Relaxed structures: Mn2ZnO6

Films of Mn2ZnO6 were cut with (10-10), (11-20) or (10-11) faces. Each has the bulk's composition, and bare surfaces. Indices refer to the conventional cell of the ordered crystal (P-31m). The in-plane lattice was held at the bulk's, and all atoms relaxed.

Mn2ZnO6 (P-31m), spin-polarized, relaxed in PBEsol:
{"group": "P-31m", "cell": {"a": 4.784, "c": 4.31}, "sites": [["Mn", "2d", "1/3", "2/3", 0.5], ["O", "6k", 0, 0.3617, 0.2651], ["Zn", "1a", 0, 0, 0]]}

The (10-10) surface of Mn2ZnO6 (P-31m), 12.4 Å film, spin-polarized, relaxed in PBEsol:
27
Lattice="4.7842 0 0 0 4.3098 0 0 0 24.2835" pbc="T T F"
O 1.055 1.296 5.867
O 3.729 3.014 5.867
Mn 0 2.155 6.662
O 3.998 1.181 7.857
O 0.786 3.129 7.857
Zn 2.392 0 8.192
Mn 0 2.155 9.422
O 1.518 1.158 9.456
O 3.266 3.151 9.456
O 3.925 1.138 10.625
O 0.86 3.171 10.625
Mn 2.392 2.155 10.776
Zn 0 0 12.142
O 1.714 1.139 12.142
O 3.07 3.171 12.142
Mn 2.392 2.155 13.507
O 3.925 1.138 13.659
O 0.86 3.171 13.659
O 1.518 1.158 14.827
O 3.266 3.151 14.827
Mn 0 2.155 14.862
Zn 2.392 0 16.091
O 3.998 1.181 16.427
O 0.786 3.129 16.427
Mn 0 2.155 17.621
O 1.055 1.296 18.417
O 3.729 3.014 18.417

The (10-10) surface of Mn2ZnO6 (P-31m), 12.4 Å film, spin-polarized, relaxed in r2SCAN:
27
Lattice="4.8322 0 0 0 4.2872 0 0 0 24.2835" pbc="T T F"
O 1.053 1.278 5.858
O 3.779 3.01 5.858
Mn 0 2.144 6.642
O 4.038 1.177 7.834
O 0.794 3.111 7.834
Zn 2.416 0 8.167
O 1.536 1.149 9.44
Mn 0 2.144 9.412
O 3.296 3.139 9.44
O 3.97 1.133 10.626
O 0.862 3.155 10.626
Mn 2.416 2.144 10.757
Zn 0 0 12.142
O 1.735 1.119 12.142
O 3.097 3.168 12.142
Mn 2.416 2.144 13.527
O 3.97 1.133 13.657
O 0.862 3.155 13.657
O 1.536 1.149 14.844
O 3.296 3.139 14.844
Mn 0 2.144 14.871
Zn 2.416 0 16.117
O 4.038 1.177 16.449
O 0.794 3.111 16.449
Mn 0 2.144 17.642
O 1.053 1.278 18.426
O 3.779 3.01 18.426

The (11-20) surface of Mn2ZnO6 (P-31m), 9.6 Å film, spin-polarized, relaxed in PBEsol:
36
Lattice="4.3098 0 0 0 8.2865 0 0 0 21.9066" pbc="T T F"
O 1.142 0 6.631
O 1.086 2.59 6.551
O 1.086 5.696 6.551
Mn 1.842 1.422 7.426
Mn 1.842 6.864 7.426
Zn 0.011 4.143 7.539
O 3.085 0 7.764
O 3.096 2.6 8.145
O 3.096 5.687 8.145
O 1.063 1.439 8.923
O 1.063 6.848 8.923
O 1.15 4.143 9.107
Zn 4.082 0 9.658
Mn 2.187 2.789 9.774
Mn 2.187 5.498 9.774
O 3.205 4.143 10.401
O 3.137 1.463 10.592
O 3.137 6.823 10.592
O 1.173 2.68 11.314
O 1.173 5.606 11.314
O 1.105 0 11.505
Mn 2.123 1.354 12.133
Mn 2.123 6.932 12.133
Zn 0.227 4.143 12.249
O 3.16 0 12.8
O 3.247 2.704 12.984
O 3.247 5.582 12.984
O 1.214 1.543 13.762
O 1.214 6.743 13.762
O 1.225 4.143 14.143
Zn 4.299 0 14.367
Mn 2.467 2.721 14.481
Mn 2.467 5.566 14.481
O 3.168 4.143 15.276
O 3.224 1.553 15.356
O 3.224 6.733 15.356

The (11-20) surface of Mn2ZnO6 (P-31m), 9.6 Å film, spin-polarized, relaxed in r2SCAN:
36
Lattice="4.2872 0 0 0 8.3696 0 0 0 21.9066" pbc="T T F"
O 1.091 2.594 6.512
O 1.091 5.776 6.512
O 1.131 0 6.616
Mn 1.839 1.438 7.404
Mn 1.839 6.931 7.404
Zn 4.272 4.185 7.533
O 3.079 0 7.731
O 3.082 2.625 8.116
O 3.082 5.745 8.116
O 1.059 1.45 8.9
O 1.059 6.919 8.9
O 1.152 4.185 9.075
Zn 4.092 0 9.69
Mn 2.173 2.815 9.772
Mn 2.173 5.555 9.772
O 3.191 4.185 10.406
O 3.124 1.474 10.585
O 3.124 6.896 10.585
O 1.163 2.711 11.321
O 1.163 5.659 11.321
O 1.097 0 11.501
Mn 2.114 1.37 12.134
Mn 2.114 6.999 12.134
Zn 0.195 4.185 12.216
O 3.136 0 12.832
O 3.228 2.734 13.006
O 3.228 5.635 13.006
O 1.206 1.56 13.79
O 1.206 6.81 13.79
O 1.208 4.185 14.176
Zn 0.015 0 14.373
Mn 2.448 2.747 14.503
Mn 2.448 5.623 14.503
O 3.156 4.185 15.291
O 3.196 1.591 15.395
O 3.196 6.778 15.395

The (10-11) surface of Mn2ZnO6 (P-31m), 11.9 Å film, spin-polarized, relaxed in PBEsol:
36
Lattice="4.7842 0 0 -2.3921 5.9783 0 0 0 24.1904" pbc="T T F"
O 0.965 0.346 6.47
O -0.848 3.823 6.762
O 3.179 1.118 7.131
Mn -0.289 5.278 7.191
O 1.41 4.83 7.537
Zn 2.338 2.907 7.76
Mn -0.199 0.536 7.956
O 0.607 2.14 8.313
O -0.955 5.555 8.699
O 3.237 3.143 9.476
O 4.039 0.624 9.647
Mn -0.012 2.316 10.082
O 0.851 3.913 10.3
Zn 0.003 5.751 10.661
O 1.517 1.625 10.817
Mn 2.371 3.239 11.106
O -1.725 4.933 11.394
O -0.874 2.404 11.687
O 0.874 5.975 12.503
O 1.725 3.446 12.796
Mn 2.413 5.14 13.084
O 0.875 0.776 13.374
Zn -0.003 2.628 13.529
O -0.851 4.466 13.891
Mn 2.404 0.084 14.109
O 3.137 1.776 14.543
O 1.547 5.236 14.715
O 0.955 2.824 15.492
O 1.786 0.261 15.878
Mn 2.591 1.865 16.234
Zn 2.446 5.472 16.43
O -1.41 3.549 16.653
Mn 0.289 3.101 16.999
O 3.997 1.282 17.06
O 0.848 4.556 17.429
O 1.427 2.054 17.721

The (10-11) surface of Mn2ZnO6 (P-31m), 11.9 Å film, spin-polarized, relaxed in r2SCAN:
36
Lattice="4.8322 0 0 -2.4161 5.9909 0 0 0 24.1904" pbc="T T F"
O 0.957 0.304 6.453
O -0.857 3.807 6.752
O 3.186 1.092 7.125
Mn -0.311 5.259 7.179
O 1.402 4.804 7.528
Zn 2.323 2.875 7.765
Mn 4.606 0.498 7.945
O 0.587 2.108 8.315
O -0.98 5.534 8.685
O 3.238 3.097 9.473
O 4.049 0.584 9.648
Mn -0.049 2.278 10.079
O 0.832 3.891 10.308
Zn -0.009 5.725 10.65
O 1.508 1.593 10.832
Mn 2.351 3.22 11.113
O -1.735 4.922 11.38
O -0.905 2.383 11.713
O 3.321 0.022 12.477
O 1.735 3.475 12.81
Mn 2.481 5.177 13.077
O 0.908 0.812 13.359
Zn 0.009 2.672 13.541
O -0.832 4.506 13.882
Mn 2.465 0.128 14.111
O 3.2 1.822 14.543
O 1.594 5.299 14.717
O 0.98 2.863 15.506
O 1.829 0.298 15.875
Mn 2.642 1.908 16.246
Zn 2.509 5.522 16.426
O -1.402 3.593 16.663
Mn 0.311 3.138 17.011
O 4.063 1.314 17.065
O 0.857 4.589 17.439
O 1.459 2.101 17.737
